Trigonal Ni3AuInBi from first principles

The starting structure is that of Ni2In (P6_3/mmc), with 1/2 of the In replaced by Bi and 1/4 of the Ni replaced by Au in one ordered arrangement.

Method
Structure relaxed by PBEsol in the program VASP. Relaxed separately: the machine-learned potential PET-OMat-S.

Computing times, on virtual CPUs of a shared server
Method | k-points | One run
PBEsol (VASP) | 9×9×6 | 2 min on 1 CPU
LAK (VASP) | 9×9×6 | 5.8 min on 2 CPUs
PET-OMat-S | n/a | under 1 s on 1 CPU
One run is the wall time to compute the 6-atom cell from scratch, at fixed geometry with those k-points, plus any analysis of its bands, orbitals and charges, which differs between methods.

The properties listed below are for a state with no moment on Ni. The plasma energy is the unscreened one, from the bands' slopes on the Fermi surface, which was sampled on a fine grid of its own, and not on the k-mesh. It is not the plasmon's energy, which is shifted by transitions between bands. Among metals that have been measured, Drude fits to optical data mostly come within 10% of such values for simple and noble metals. They are up to about 40% lower for transition metals and their compounds, and lower still for strongly correlated ones. The mean over directions is a root mean square. Spin-orbit coupling can matter with Au and Bi: in tests on metals with 5d elements, it lowered the plasma energy by 5% typically and 17% at most. The product ρλ of resistivity and mean free path follows from the Fermi surface alone, which was sampled on a fine grid of its own, and not on the k-mesh. It assumes one mean free path λ for all electrons, and gives neither ρ nor λ by itself. The smaller it is, the less resistivity a thin film's or wire's surfaces add. As a guide to real films it is rough: among metals that have been measured, fits to resistivity against thickness match it for some, and are larger for most, at times tenfold. The mean over directions is a harmonic one, and can be far from the value in any one direction: here the values in the basal plane and along c differ by a factor of up to 1.9. Spin-orbit coupling can matter with Au and Bi: in tests on W and Pt, it raised ρλ by 10 to 25%.

Structure
{"space_group": "P3m1 (No. 156)", "abc_angstrom": [4.423, 4.423, 5.419], "angles": [90, 90, 120], "sites": [["Ni", "1a", 0, 0, 0.4849], ["Ni", "1c", 0.6667, 0.3333, 0.8134], ["Ni", "1b", 0.3333, 0.6667, 0.2048], ["In", "1b", 0.3333, 0.6667, 0.7093], ["Au", "1a", 0, 0, 0.9747], ["Bi", "1c", 0.6667, 0.3333, 0.3128]]}

Properties
Method | Formation energy (eV/atom) | Volume per atom (Å³) | Drude plasma energy (mean over directions), in eV | Resistivity times mean free path, ρλ (mean over directions), in 10⁻¹⁶ Ω m²
PBEsol | 0.011 | 15.30 | 4.57 | 13.4
PET-OMat-S | 0.054 | 16.03 | n/a | n/a

It has no band gap in PBEsol, and the states at the Fermi level are mainly Ni d.

Stability
At 0 K, PET-OMat-S finds a vibration that is very soft or unstable.